Relaxed structures: Fe3PtPd2

One point defect at a time was put into Fe3PtPd2: Pt-on-Fe antisite (next to 4 Fe and 8 Pd); Pd vacancy; Fe-on-Pt antisite. The perfect cell has 36 atoms. Its lattice was held, and the atoms relaxed.

Fe3PtPd2 (Pmmm), spin-polarized, relaxed in r2SCAN:
{"group": "Pmmm", "cell": {"a": 2.722, "b": 3.726, "c": 8.156}, "sites": [["Fe", "1a", 0, 0, 0], ["Fe", "2q", 0, 0, 0.3362], ["Pd", "2t", 0.5, 0.5, 0.1654], ["Pt", "1h", 0.5, 0.5, 0.5]]}

A neutral Pt-on-Fe antisite (next to 4 Fe and 8 Pd) in Fe3PtPd2 (Pmmm), 36-atom cell, spin-polarized, relaxed in r2SCAN:
{"group": "Cmmm", "cell": {"a": 7.452, "b": 16.312, "c": 8.166}, "sites": [["Fe", "2b", 0, 0.5, 0], ["Fe", "4i", 0, 0.1657, 0], ["Fe", "4i", 0, 0.3305, 0], ["Fe", "4k", 0, 0, 0.3264], ["Fe", "4l", 0, 0.5, 0.3423], ["Fe", "8n", 0, 0.1693, 0.331], ["Fe", "8n", 0, 0.3328, 0.3362], ["Pd", "8q", 0.2429, 0.0827, 0.5], ["Pd", "16r", 0.2426, 0.4169, 0.1682], ["Pt", "2a", 0, 0, 0], ["Pt", "4f", 0.25, 0.25, 0.5], ["Pt", "8m", 0.25, 0.25, 0.1665]]}

A neutral Pt-on-Fe antisite (next to 4 Fe and 8 Pd) in Fe3PtPd2 (Pmmm), 36-atom cell, spin-polarized, relaxed in PBEsol:
{"group": "Cmmm", "cell": {"a": 7.419, "b": 16.057, "c": 8.028}, "sites": [["Fe", "2b", 0, 0.5, 0], ["Fe", "4i", 0, 0.1669, 0], ["Fe", "4i", 0, 0.3308, 0], ["Fe", "4k", 0, 0, 0.3313], ["Fe", "4l", 0, 0.5, 0.3391], ["Fe", "8n", 0, 0.1682, 0.3333], ["Fe", "8n", 0, 0.3323, 0.3352], ["Pd", "8q", 0.2472, 0.0828, 0.5], ["Pd", "16r", 0.243, 0.4165, 0.1684], ["Pt", "2a", 0, 0, 0], ["Pt", "4f", 0.25, 0.25, 0.5], ["Pt", "8m", 0.25, 0.25, 0.1669]]}

A neutral Pd vacancy in Fe3PtPd2 (Pmmm), 36-atom cell, spin-polarized, relaxed in r2SCAN:
{"group": "Amm2", "cell": {"a": 8.166, "b": 7.452, "c": 16.312}, "sites": [["Fe", "4d", 0, 0.2497, 0.4173], ["Fe", "4d", 0, 0.2499, 0.2507], ["Fe", "4d", 0, 0.2499, 0.0818], ["Fe", "8f", 0.3339, 0.2495, 0.0821], ["Fe", "8f", 0.3349, 0.2473, 0.251], ["Fe", "8f", 0.336, 0.2469, 0.417], ["Pd", "2b", 0.5, 0, 0.1717], ["Pd", "2b", 0.5, 0, 0.667], ["Pd", "2b", 0.5, 0, 0.8329], ["Pd", "4c", 0.1668, 0, 0.6671], ["Pd", "4c", 0.1672, 0, 0.8326], ["Pd", "4c", 0.1672, 0, 0.1678], ["Pd", "4c", 0.1732, 0, 0.3325], ["Pt", "2b", 0.5, 0, 0.0005], ["Pt", "2b", 0.5, 0, 0.4968], ["Pt", "4c", 0.1669, 0, 0], ["Pt", "4c", 0.1674, 0, 0.4992]]}

A neutral Pd vacancy in Fe3PtPd2 (Pmmm), 36-atom cell, spin-polarized, relaxed in PBEsol:
{"group": "Amm2", "cell": {"a": 8.028, "b": 7.419, "c": 16.057}, "sites": [["Fe", "4e", 0.5, 0.2496, 0.0825], ["Fe", "4e", 0.5, 0.2496, 0.2499], ["Fe", "4e", 0.5, 0.2498, 0.4181], ["Fe", "8f", 0.1646, 0.2477, 0.0827], ["Fe", "8f", 0.1655, 0.248, 0.2492], ["Fe", "8f", 0.1663, 0.2498, 0.4178], ["Pd", "2a", 0, 0, 0.3277], ["Pd", "2a", 0, 0, 0.667], ["Pd", "2a", 0, 0, 0.8335], ["Pd", "4c", 0.3262, 0, 0.1674], ["Pd", "4c", 0.3325, 0, 0.3325], ["Pd", "4c", 0.3329, 0, 0.6673], ["Pd", "4c", 0.3331, 0, 0.8328], ["Pt", "2a", 0, 0, 0.004], ["Pt", "2a", 0, 0, 0.4991], ["Pt", "4c", 0.3325, 0, 0.0006], ["Pt", "4c", 0.3331, 0, 0.5002]]}

A neutral Fe-on-Pt antisite in Fe3PtPd2 (Pmmm), 36-atom cell, spin-polarized, relaxed in r2SCAN:
{"group": "Cmmm", "cell": {"a": 7.452, "b": 16.312, "c": 8.166}, "sites": [["Fe", "2c", 0, 0.5, 0.5], ["Fe", "4e", 0.25, 0.25, 0], ["Fe", "8m", 0.25, 0.25, 0.3342], ["Fe", "8p", 0.249, 0.419, 0], ["Fe", "16r", 0.2497, 0.0815, 0.336], ["Pd", "4j", 0, 0.1676, 0.5], ["Pd", "4j", 0, 0.3351, 0.5], ["Pd", "8n", 0, 0.1674, 0.1667], ["Pd", "8n", 0, 0.3333, 0.1675], ["Pt", "2d", 0, 0, 0.5], ["Pt", "4k", 0, 0, 0.1669], ["Pt", "4l", 0, 0.5, 0.1727]]}

A neutral Fe-on-Pt antisite in Fe3PtPd2 (Pmmm), 36-atom cell, spin-polarized, relaxed in PBEsol:
{"group": "Cmmm", "cell": {"a": 7.419, "b": 16.057, "c": 8.028}, "sites": [["Fe", "2a", 0, 0, 0], ["Fe", "4f", 0.25, 0.25, 0.5], ["Fe", "8m", 0.25, 0.25, 0.1649], ["Fe", "8q", 0.2491, 0.0811, 0.5], ["Fe", "16r", 0.2485, 0.0807, 0.1632], ["Pd", "4i", 0, 0.1647, 0], ["Pd", "4i", 0, 0.3325, 0], ["Pd", "8n", 0, 0.1668, 0.3325], ["Pd", "8n", 0, 0.3329, 0.333], ["Pt", "2b", 0, 0.5, 0], ["Pt", "4k", 0, 0, 0.3282], ["Pt", "4l", 0, 0.5, 0.3331]]}
